Relaxed structures: CdAs2

The amount of Se in CdAs2 was varied, by putting it in place of one As atom in cells of 24 and 6 atoms. In each cell the atoms and the lattice relaxed.

Se substituting for As in CdAs2 (I4122), 6.25% Se, relaxed in r2SCAN (VASP):
24
Lattice="0 -8.0151 4.7874 -8.0099 0.0105 4.8056 -8.0099 -0.0105 -4.8056" pbc="T T T"
As -10.004 -0.503 -3.01
As -8.491 -2.01 -1.807
Cd -12.109 -0.191 -1.261
As -6.029 -4.489 -0.646
As -10.004 -3.517 -0.603
Cd -8 -0.019 -0.015
As -11.498 -2.009 0.629
As -3.488 -2.001 0.564
Cd -8.018 -3.998 1.196
As -6.029 -7.547 1.82
As -9.991 -0.483 1.795
Cd -11.952 -4.054 2.396
Cd -4.099 -3.819 2.453
As -7.514 -6.008 2.981
As -8.488 -2 2.999
Cd -3.942 -7.971 3.584
As -6.013 -4.518 4.209
As -9.991 -3.516 4.203
Cd -8.018 -0.001 4.801
Se -12.554 -6.007 5.393
As -4.479 -6.007 5.393
Cd -8 -3.981 6.013
As -6.013 -7.497 6.576
As -7.514 -6.007 7.804

Se substituting for As in CdAs2 (I4122), 6.25% Se, relaxed in PBEsol (VASP):
24
Lattice="0 -7.9148 4.7569 -7.9002 0.0069 4.7692 -7.9002 -0.0069 -4.7692" pbc="T T T"
As -9.872 -0.458 -2.981
As -8.349 -1.983 -1.792
Cd -11.948 -0.178 -1.234
As -5.949 -4.399 -0.641
As -9.872 -3.509 -0.602
Cd -7.888 -0.016 -0.019
Cd -0.007 -0.01 0.001
As -11.37 -1.991 0.63
As -3.47 -1.969 0.556
Cd -7.907 -3.949 1.185
As -5.949 -7.482 1.815
As -9.846 -0.455 1.781
Cd -11.784 -4.009 2.387
Cd -4.048 -3.781 2.42
As -7.448 -5.928 2.966
As -8.329 -1.976 2.978
Cd -3.883 -7.865 3.556
As -5.932 -4.431 4.184
As -9.846 -3.497 4.174
Se -12.356 -5.934 5.356
As -4.385 -5.934 5.356
Cd -7.888 -3.936 5.975
As -5.932 -7.436 6.528
As -7.448 -5.939 7.746

Se substituting for As in CdAs2 (I4122), 25% Se, relaxed in r2SCAN (VASP):
6
Lattice="0 -0.059 5.0329 4.0284 -3.8827 2.5671 4.0284 3.8827 -2.5671" pbc="T T T"
Se 3.546 1.919 0.604
As 6.064 -0.395 1.894
As 2.036 0.351 1.881
Cd 3.952 -3.689 2.627
Cd 3.952 -0.238 3.715
As 4.62 -1.993 5.687

Se substituting for As in CdAs2 (I4122), 25% Se, relaxed in PBEsol (VASP):
6
Lattice="0 -0.1001 5.0416 3.923 -3.8007 2.6043 3.923 3.8007 -2.6043" pbc="T T T"
Se 3.508 1.863 0.588
As 1.995 0.27 1.848
As 5.918 -0.345 1.933
Cd 3.825 -3.582 2.658
Cd 3.825 -0.293 3.727
As 4.466 -1.988 5.714
